Li2AgF6 (P-421m)

This crystal was built from Li2AgF6 (P42/mnm) by rearranging the Li and Ag atoms into a pattern of space group P-421m.

We optimised the atoms and lattice with plane-wave PBEsol in VASP, keeping the symmetry. For comparison we relaxed it with the machine-learned potential SevenNet-0.

Computing times, on virtual CPUs of a shared server
Method | k-points | One run
PBEsol (VASP) | 7×7×4 | 3.3 min on 4 CPUs
SevenNet-0 | n/a | under 1 s on 1 CPU
One run is the wall time to compute the 18-atom cell from scratch, at fixed geometry with those k-points, plus any analysis of its bands, orbitals and charges, which differs between methods.

The density of states is a broadened average over interpolated bands, and can be 20% or more from the value at the Fermi level itself. The orbitals' densities at the program's own Fermi level add up to more than the PBEsol density of states. Two such values in three are over 10% too low, and some by half. A review of the runs doubts the density of states, as the average over energy may be centred away from the program's own Fermi level.

The crystal is tetragonal (P-421m). Its primitive cell in POSCAR format:
Li2AgF6
1.0
4.8797 0 0
0 4.8797 0
0 0 8.9588
Li Ag F
4 2 12
Direct
0.5 0.5 0.3581
0.5 0.5 0.6484
0 0 0.1981
0 0 0.4885
0 0 0.8287
0.5 0.5 0.0179
0.6926 0.3074 0.1743
0.6839 0.3161 0.8516
0.7022 0.2978 0.5063
0.8161 0.8161 0.995
0.7978 0.7978 0.3403
0.8074 0.8074 0.6723
0.2022 0.2022 0.3403
0.1926 0.1926 0.6723
0.1839 0.1839 0.995
0.2978 0.7022 0.5063
0.3074 0.6926 0.1743
0.3161 0.6839 0.8516

Method | Formation energy (eV/atom) | Volume per atom (Å³) | Density of states within 0.4 eV of E_F (states/eV per atom)
PBEsol | −1.700 | 11.85 | 0.56
SevenNet-0 | −1.662 | 12.48 | n/a

It has no band gap in PBEsol, and the states at the Fermi level are mainly F p.

At 0 K, SevenNet-0 finds it unstable against strain. In PBEsol another ordering, of space group P42/mnm, lies 122 meV/atom lower.